Relaxed structures: CH4N2O

Hydrostatic pressure was applied to CH4N2O. The atoms and the lattice relaxed at each pressure.

CH4N2O (P21212), relaxed in rVV10 (VASP) (doubtful):
{"group": "P2_12_12", "cell": {"a": 3.889, "b": 7.065, "c": 4.709}, "sites": [["C", "2b", 0, 0.5, 0.8518], ["H", "4c", 0.1687, 0.6317, 0.487], ["H", "4c", 0.2406, 0.2531, 0.1984], ["N", "4c", 0.1345, 0.6455, 0.7007], ["O", "2b", 0, 0.5, 0.1231]]}

CH4N2O (P21212), relaxed in vdW-DF3-opt2 (Quantum ESPRESSO):
{"group": "P2_12_12", "cell": {"a": 4.023, "b": 6.947, "c": 4.716}, "sites": [["C", "2b", 0, 0.5, 0.8496], ["H", "4c", 0.1695, 0.6315, 0.4834], ["H", "4c", 0.2376, 0.2548, 0.1986], ["N", "4c", 0.1352, 0.6463, 0.6989], ["O", "2b", 0, 0.5, 0.1193]]}

CH4N2O (P21212), relaxed in r2SCAN+D3(BJ) (our DFT code):
{"group": "P2_12_12", "cell": {"a": 3.814, "b": 7.204, "c": 4.691}, "sites": [["C", "2b", 0, 0.5, 0.8587], ["H", "4c", 0.1582, 0.6312, 0.4942], ["H", "4c", 0.2491, 0.7495, 0.8073], ["N", "4c", 0.1229, 0.6449, 0.7069], ["O", "2b", 0, 0.5, 0.1262]]}

CH4N2O (P21212), relaxed in PBEsol+D3 (SIESTA):
{"group": "P2_12_12", "cell": {"a": 3.74, "b": 6.96, "c": 4.619}, "sites": [["C", "2b", 0, 0.5, 0.8588], ["H", "4c", 0.1664, 0.6325, 0.4806], ["H", "4c", 0.2351, 0.2644, 0.1947], ["N", "4c", 0.1339, 0.6499, 0.7039], ["O", "2b", 0, 0.5, 0.1375]]}

CH4N2O (P21212), at 0.5 GPa, relaxed in rVV10 (VASP) (doubtful):
{"group": "P2_12_12", "cell": {"a": 3.717, "b": 7.167, "c": 4.697}, "sites": [["C", "2b", 0, 0.5, 0.8558], ["H", "4c", 0.1688, 0.6315, 0.4899], ["H", "4c", 0.2417, 0.2534, 0.1958], ["N", "4c", 0.1321, 0.6454, 0.704], ["O", "2b", 0, 0.5, 0.1277]]}

CH4N2O (P21212), at 0.5 GPa, relaxed in vdW-DF3-opt2 (Quantum ESPRESSO):
{"group": "P2_12_12", "cell": {"a": 3.737, "b": 7.143, "c": 4.702}, "sites": [["C", "2b", 0, 0.5, 0.8565], ["H", "4c", 0.1692, 0.6313, 0.4888], ["H", "4c", 0.2403, 0.2547, 0.194], ["N", "4c", 0.1313, 0.6457, 0.7049], ["O", "2b", 0, 0.5, 0.1267]]}

CH4N2O (P21212), at 0.5 GPa, relaxed in r2SCAN+D3(BJ) (our DFT code):
{"group": "P2_12_12", "cell": {"a": 3.662, "b": 7.261, "c": 4.677}, "sites": [["C", "2b", 0, 0.5, 0.8614], ["H", "4c", 0.1603, 0.631, 0.4958], ["H", "4c", 0.2493, 0.25, 0.191], ["N", "4c", 0.1226, 0.6447, 0.7091], ["O", "2b", 0, 0.5, 0.1297]]}

CH4N2O (P21212), at 1 GPa, relaxed in rVV10 (VASP) (doubtful):
{"group": "P2_12_12", "cell": {"a": 3.625, "b": 7.196, "c": 4.685}, "sites": [["C", "2b", 0, 0.5, 0.8574], ["H", "4c", 0.1702, 0.6315, 0.4908], ["H", "4c", 0.2403, 0.2537, 0.1948], ["N", "4c", 0.1315, 0.6456, 0.7053], ["O", "2b", 0, 0.5, 0.1299]]}

CH4N2O (P21212), at 1 GPa, relaxed in PBEsol+D3(BJ) (our DFT code):
{"group": "P2_12_12", "cell": {"a": 3.738, "b": 6.939, "c": 4.626}, "sites": [["C", "2b", 0, 0.5, 0.8559], ["H", "4c", 0.1644, 0.634, 0.4843], ["H", "4c", 0.2408, 0.2613, 0.1961], ["N", "4c", 0.1312, 0.6488, 0.7033], ["O", "2b", 0, 0.5, 0.13]]}

CH4N2O (P21212), at 1 GPa, relaxed in vdW-DF3-opt2 (Quantum ESPRESSO):
{"group": "P2_12_12", "cell": {"a": 3.619, "b": 7.189, "c": 4.688}, "sites": [["C", "2b", 0, 0.5, 0.8588], ["H", "4c", 0.1705, 0.6312, 0.4901], ["H", "4c", 0.2397, 0.2553, 0.1926], ["N", "4c", 0.131, 0.6457, 0.7067], ["O", "2b", 0, 0.5, 0.1298]]}

CH4N2O (P21212), at 1 GPa, relaxed in r2SCAN+D3(BJ) (our DFT code):
{"group": "P2_12_12", "cell": {"a": 3.574, "b": 7.275, "c": 4.663}, "sites": [["C", "2b", 0, 0.5, 0.8628], ["H", "4c", 0.1623, 0.631, 0.4963], ["H", "4c", 0.2465, 0.2503, 0.1901], ["N", "4c", 0.123, 0.6449, 0.7101], ["O", "2b", 0, 0.5, 0.1319]]}

CH4N2O (P21212), at 2 GPa, relaxed in rVV10 (VASP) (doubtful):
{"group": "P2_12_12", "cell": {"a": 3.497, "b": 7.222, "c": 4.662}, "sites": [["C", "2b", 0, 0.5, 0.8598], ["H", "4c", 0.1722, 0.6318, 0.4916], ["H", "4c", 0.24, 0.2551, 0.1931], ["N", "4c", 0.1317, 0.6459, 0.7071], ["O", "2b", 0, 0.5, 0.1337]]}

CH4N2O (P21212), at 2 GPa, relaxed in PBEsol+D3(BJ) (our DFT code):
{"group": "P2_12_12", "cell": {"a": 3.515, "b": 7.043, "c": 4.602}, "sites": [["C", "2b", 0, 0.5, 0.8605], ["H", "4c", 0.167, 0.6334, 0.4872], ["H", "4c", 0.24, 0.2617, 0.1931], ["N", "4c", 0.1304, 0.6484, 0.7071], ["O", "2b", 0, 0.5, 0.136]]}

CH4N2O (P21212), at 2 GPa, relaxed in vdW-DF3-opt2 (Quantum ESPRESSO):
{"group": "P2_12_12", "cell": {"a": 3.48, "b": 7.214, "c": 4.663}, "sites": [["C", "2b", 0, 0.5, 0.8614], ["H", "4c", 0.1729, 0.6313, 0.4909], ["H", "4c", 0.2376, 0.2565, 0.1911], ["N", "4c", 0.1307, 0.6461, 0.7086], ["O", "2b", 0, 0.5, 0.1339]]}

CH4N2O (P21212), at 2 GPa, relaxed in r2SCAN+D3(BJ) (our DFT code):
{"group": "P2_12_12", "cell": {"a": 3.455, "b": 7.269, "c": 4.637}, "sites": [["C", "2b", 0, 0.5, 0.8647], ["H", "4c", 0.1645, 0.6311, 0.4964], ["H", "4c", 0.245, 0.2524, 0.1894], ["N", "4c", 0.1245, 0.6452, 0.7113], ["O", "2b", 0, 0.5, 0.1354]]}

CH4N2O (P21212), at 2 GPa, relaxed in PBEsol+D3 (SIESTA):
{"group": "P2_12_12", "cell": {"a": 3.393, "b": 7.087, "c": 4.58}, "sites": [["C", "2b", 0, 0.5, 0.8664], ["H", "4c", 0.1695, 0.6325, 0.4856], ["H", "4c", 0.2349, 0.2664, 0.1901], ["N", "4c", 0.1302, 0.6504, 0.7102], ["O", "2b", 0, 0.5, 0.1471]]}
